Relaxed structures: NbWS2Se2

In NbWS2Se2, one W atom in 4 was replaced by Ta or Bi. All runs used one cell of 24 atoms, in which the atoms and the lattice relaxed.

Ta substituting for W in NbWS2Se2 (P3m1), 1 in 4, relaxed in PBE+D3(BJ) (VASP):
{"group": "P3m1", "cell": {"a": 6.618, "c": 12.274}, "sites": [["Nb", "1b", "1/3", "2/3", 0.2559], ["Nb", "3d", 0.3331, 0.1666, 0.2563], ["S", "1a", 0, 0, 0.3812], ["S", "1b", "1/3", "2/3", 0.8759], ["S", "3d", 0.0003, 0.5001, 0.381], ["S", "3d", 0.3385, 0.1693, 0.8776], ["Se", "1a", 0, 0, 0.114], ["Se", "1b", "1/3", "2/3", 0.6177], ["Se", "3d", 0.337, 0.1685, 0.6162], ["Se", "3d", 0.5001, 0.0002, 0.1137], ["Ta", "1a", 0, 0, 0.756], ["W", "3d", 0.5005, 0.001, 0.7551]]}

Bi substituting for W in NbWS2Se2 (P3m1), 1 in 4, relaxed in PBE+D3(BJ) (VASP):
{"group": "P3m1", "cell": {"a": 6.784, "c": 12.162}, "sites": [["Bi", "1a", 0, 0, 0.7602], ["Nb", "1b", "1/3", "2/3", 0.2572], ["Nb", "3d", 0.3335, 0.1668, 0.2567], ["S", "1a", 0, 0, 0.3806], ["S", "1b", "1/3", "2/3", 0.8708], ["S", "3d", 0.0003, 0.5001, 0.3802], ["S", "3d", 0.3704, 0.1852, 0.8836], ["Se", "1a", 0, 0, 0.1153], ["Se", "1b", "1/3", "2/3", 0.6191], ["Se", "3d", 0.0007, 0.5003, 0.1158], ["Se", "3d", 0.3613, 0.1807, 0.6096], ["W", "3d", 0.5056, 0.0112, 0.753]]}
